Relaxed structures: CsRbCl2

In CsRbCl2, one Cl atom in 16 was replaced by S, Se or Te. All runs used one cell of 32 atoms, in which the atoms and the lattice relaxed.

S substituting for Cl in CsRbCl2 (P4/mmm), 1 in 16, spin-polarized, relaxed in PBEsol (VASP):
{"group": "Immm", "cell": {"a": 11.271, "b": 11.289, "c": 16.04}, "sites": [["Cl", "2a", 0, 0, 0], ["Cl", "2b", 0, 0.5, 0.5], ["Cl", "2c", 0, 0, 0.5], ["Cl", "4i", 0, 0, 0.2506], ["Cl", "4j", 0, 0.5, 0.2533], ["Cl", "8k", 0.25, 0.25, 0.25], ["Cl", "8n", 0.2498, 0.2519, 0], ["Cs", "8m", 0.2497, 0, 0.1243], ["Cs", "8m", 0.2498, 0.5, 0.1271], ["Rb", "8l", 0, 0.2496, 0.1256], ["Rb", "8l", 0, 0.2499, 0.3753], ["S", "2d", 0, 0.5, 0]]}

Se substituting for Cl in CsRbCl2 (P4/mmm), 1 in 16, spin-polarized, relaxed in PBEsol (VASP):
{"group": "Immm", "cell": {"a": 11.3, "b": 11.312, "c": 16.091}, "sites": [["Cl", "2a", 0, 0, 0], ["Cl", "2b", 0, 0.5, 0.5], ["Cl", "2c", 0, 0, 0.5], ["Cl", "4i", 0, 0, 0.2503], ["Cl", "4j", 0, 0.5, 0.2545], ["Cl", "8k", 0.25, 0.25, 0.25], ["Cl", "8n", 0.2481, 0.2489, 0], ["Cs", "8l", 0, 0.2475, 0.1286], ["Cs", "8l", 0, 0.2503, 0.3762], ["Rb", "8m", 0.2468, 0, 0.3729], ["Rb", "8m", 0.2492, 0.5, 0.3759], ["Se", "2d", 0, 0.5, 0]]}

Te substituting for Cl in CsRbCl2 (P4/mmm), 1 in 16, spin-polarized, relaxed in PBEsol (VASP):
{"group": "Imm2", "cell": {"a": 11.412, "b": 16.198, "c": 11.325}, "sites": [["Cl", "2a", 0, 0, 0.7503], ["Cl", "2b", 0, 0.5, 0.2503], ["Cl", "2b", 0, 0.5, 0.7501], ["Cl", "4c", 0.2451, 0.5, 0.9986], ["Cl", "4c", 0.2452, 0.5, 0.5021], ["Cl", "4d", 0, 0.2485, 0.7502], ["Cl", "4d", 0, 0.2571, 0.2506], ["Cl", "8e", 0.2498, 0.2499, 0.0003], ["Cs", "8e", 0.2421, 0.3689, 0.7503], ["Cs", "8e", 0.2485, 0.3771, 0.2503], ["Rb", "4d", 0, 0.1306, 0.9921], ["Rb", "4d", 0, 0.1308, 0.5082], ["Rb", "4d", 0, 0.3773, 0.0032], ["Rb", "4d", 0, 0.3773, 0.4975], ["Te", "2a", 0, 0, 0.25]]}
